Relaxed structures: Lu2Si2O7

One point defect at a time was put into Lu2Si2O7: Si vacancy; O interstitial. The perfect cell has 33 atoms. Its lattice was held, and the atoms relaxed.

A neutral Si vacancy in Lu2Si2O7 (C2/m), 33-atom cell, spin-polarized, relaxed in PBE (VASP):
32
Lattice="5.7554 0 4.6467 4.3901 -4.4344 -4.6556 4.3901 4.4344 -4.6556" pbc="T T T"
Si 9.895 0 -7.396
O 8.31 0 -7.008
Si 6.729 0 -6.573
O 10.703 0 -5.976
O 6.444 -1.348 -5.67
O 6.444 1.348 -5.67
Lu 4.451 -1.704 -4.68
Lu 4.451 1.704 -4.68
Lu 7.804 -2.72 -4.612
Lu 7.804 2.72 -4.612
O 9.127 -1.317 -3.657
O 9.127 1.317 -3.657
O 5.827 -3.089 -3.63
O 5.827 3.089 -3.63
O 11.686 0 -3.358
O 4.883 0 -3.345
Si 8.84 0 -2.714
O 7.266 0 -2.272
Si 5.676 0 -1.91
O 2.792 0 -1.321
O 9.731 0 -1.337
O 8.586 -2.647 -1.074
O 8.586 2.647 -1.074
O 5.339 -1.347 -1.02
O 5.339 1.347 -1.02
Lu 6.725 -2.734 0.01
Lu 6.725 2.734 0.01
O 8.14 -1.361 0.996
O 8.14 1.361 0.996
O 4.055 0 1.296
Si 7.767 0 1.863
O 6.189 0 2.371

A neutral O interstitial in Lu2Si2O7 (C2/m), 33-atom cell, relaxed in PBE (VASP):
34
Lattice="5.7554 0 4.6467 4.3901 -4.4344 -4.6556 4.3901 4.4344 -4.6556" pbc="T T T"
Si 9.833 -0.049 -7.417
O 8.258 -0.015 -6.968
Si 6.666 -0.02 -6.575
O 10.679 -0.042 -6.007
O 6.373 -1.363 -5.661
O 6.358 1.333 -5.685
Lu 7.731 -2.773 -4.728
Lu 4.381 -1.7 -4.62
Lu 7.724 2.666 -4.609
O 9.112 1.187 -3.775
O 5.739 -3.137 -3.673
O 9.125 -1.47 -3.661
O 5.714 3.031 -3.658
O 11.62 -0.009 -3.356
O 4.844 -0.011 -3.344
Si 8.831 -0.104 -2.783
O 7.244 -0.122 -2.358
Si 5.665 -0.048 -1.918
O 8.364 2.224 -1.482
O 9.675 -0.109 -1.372
O 2.851 -0.078 -1.305
O 8.712 -2.918 -1.091
O 5.329 -1.393 -1.022
O 5.368 1.295 -1.021
O 8.877 3.463 -0.804
Lu 10.087 1.635 -0.076
Lu 6.71 -2.766 -0.028
Lu 6.729 2.691 -0.007
O 8.07 -1.336 0.989
O 8.193 1.399 1.081
O 3.839 -0.006 1.3
Si 7.851 0.016 1.895
O 6.249 0.161 2.255
Si 4.688 0.237 2.645
